Relaxed structures: LaPtSi3

In LaPtSi3, a fraction x of the Pt atoms was replaced by Ru. Every composition used one cell of 10 atoms with 2 of these sites, and the atoms and the lattice relaxed.

LaPtSi3 (Fmm2), relaxed in PBEsol (our DFT code):
{"group": "Fmm2", "cell": {"a": 6.111, "b": 6.125, "c": 9.604}, "sites": [["La", "4a", 0, 0, 0.9976], ["Pt", "4a", 0, 0, 0.3483], ["Si", "4a", 0, 0, 0.599], ["Si", "8b", 0.25, 0.25, 0.2357]]}

LaPtSi3 (Fmm2), relaxed in LDA (VASP):
{"group": "Fmm2", "cell": {"a": 6.09, "b": 6.103, "c": 9.56}, "sites": [["La", "4a", 0, 0, 0.9976], ["Pt", "4a", 0, 0, 0.3483], ["Si", "4a", 0, 0, 0.599], ["Si", "8b", 0.25, 0.25, 0.2357]]}

LaPtSi3 (Fmm2), relaxed in SOGGA (VASP):
{"group": "Fmm2", "cell": {"a": 6.083, "b": 6.096, "c": 9.577}, "sites": [["La", "4a", 0, 0, 0.9974], ["Pt", "4a", 0, 0, 0.3488], ["Si", "4a", 0, 0, 0.599], ["Si", "8b", 0.25, 0.25, 0.2356]]}

La2RuPtSi6 (Amm2), relaxed in LDA (VASP):
{"group": "Amm2", "cell": {"a": 5.994, "b": 6.004, "c": 9.792}, "sites": [["La", "2a", 0, 0, 0.0001], ["La", "2b", 0.5, 0, 0.4956], ["Pt", "2b", 0.5, 0, 0.154], ["Ru", "2a", 0, 0, 0.6502], ["Si", "2a", 0, 0, 0.4115], ["Si", "2b", 0.5, 0, 0.9086], ["Si", "8f", 0.2438, 0.2431, 0.7618]]}

La2RuPtSi6 (Amm2), relaxed in SOGGA (VASP):
{"group": "Amm2", "cell": {"a": 5.988, "b": 5.997, "c": 9.811}, "sites": [["La", "2a", 0, 0, 0.0003], ["La", "2b", 0.5, 0, 0.4961], ["Pt", "2b", 0.5, 0, 0.1536], ["Ru", "2a", 0, 0, 0.6497], ["Si", "2a", 0, 0, 0.4108], ["Si", "2b", 0.5, 0, 0.9085], ["Si", "8f", 0.244, 0.2432, 0.7621]]}

La2RuPtSi6 (Amm2), relaxed in r2SCAN (our DFT code):
{"group": "Amm2", "cell": {"a": 6.066, "b": 6.073, "c": 9.899}, "sites": [["La", "2a", 0, 0, 0.0004], ["La", "2b", 0.5, 0, 0.4953], ["Pt", "2b", 0.5, 0, 0.1549], ["Ru", "2a", 0, 0, 0.6508], ["Si", "2a", 0, 0, 0.4112], ["Si", "2b", 0.5, 0, 0.9082], ["Si", "8f", 0.2436, 0.2423, 0.7616]]}

La2RuPtSi6 (Amm2), relaxed in HISS (our DFT code):
{"group": "Amm2", "cell": {"a": 6.016, "b": 6.022, "c": 9.868}, "sites": [["La", "2a", 0, 0, 0.9989], ["La", "2b", 0.5, 0, 0.4941], ["Pt", "2b", 0.5, 0, 0.1552], ["Ru", "2a", 0, 0, 0.6516], ["Si", "2a", 0, 0, 0.4134], ["Si", "2b", 0.5, 0, 0.9092], ["Si", "8f", 0.2432, 0.2423, 0.7612]]}

La2RuPtSi6 (Amm2), relaxed in HSE06 (our DFT code):
{"group": "Amm2", "cell": {"a": 6.037, "b": 6.042, "c": 9.888}, "sites": [["La", "2a", 0, 0, 0.999], ["La", "2b", 0.5, 0, 0.4943], ["Pt", "2b", 0.5, 0, 0.155], ["Ru", "2a", 0, 0, 0.6515], ["Si", "2a", 0, 0, 0.4133], ["Si", "2b", 0.5, 0, 0.9093], ["Si", "8f", 0.2433, 0.2425, 0.7612]]}

LaRuSi3 (Fmm2), relaxed in PBEsol (our DFT code):
{"group": "Fmm2", "cell": {"a": 5.966, "b": 5.989, "c": 9.915}, "sites": [["La", "4a", 0, 0, 0.9969], ["Ru", "4a", 0, 0, 0.653], ["Si", "4a", 0, 0, 0.4159], ["Si", "8b", 0.25, 0.25, 0.2589]]}

LaRuSi3 (Fmm2), relaxed in SOGGA (VASP):
{"group": "Fmm2", "cell": {"a": 5.937, "b": 5.963, "c": 9.89}, "sites": [["La", "4a", 0, 0, 0.9973], ["Ru", "4a", 0, 0, 0.6524], ["Si", "4a", 0, 0, 0.4153], ["Si", "8b", 0.25, 0.25, 0.2593]]}

LaRuSi3 (Fmm2), relaxed in r2SCAN (our DFT code):
{"group": "Fmm2", "cell": {"a": 6.017, "b": 6.038, "c": 9.98}, "sites": [["La", "4a", 0, 0, 0.9966], ["Ru", "4a", 0, 0, 0.6536], ["Si", "4a", 0, 0, 0.4163], ["Si", "8b", 0.25, 0.25, 0.2586]]}

LaRuSi3 (Fmm2), relaxed in HISS (our DFT code):
{"group": "Fmm2", "cell": {"a": 5.958, "b": 5.988, "c": 9.944}, "sites": [["La", "4a", 0, 0, 0.9957], ["Ru", "4a", 0, 0, 0.6542], ["Si", "4a", 0, 0, 0.4185], ["Si", "8b", 0.25, 0.25, 0.2577]]}
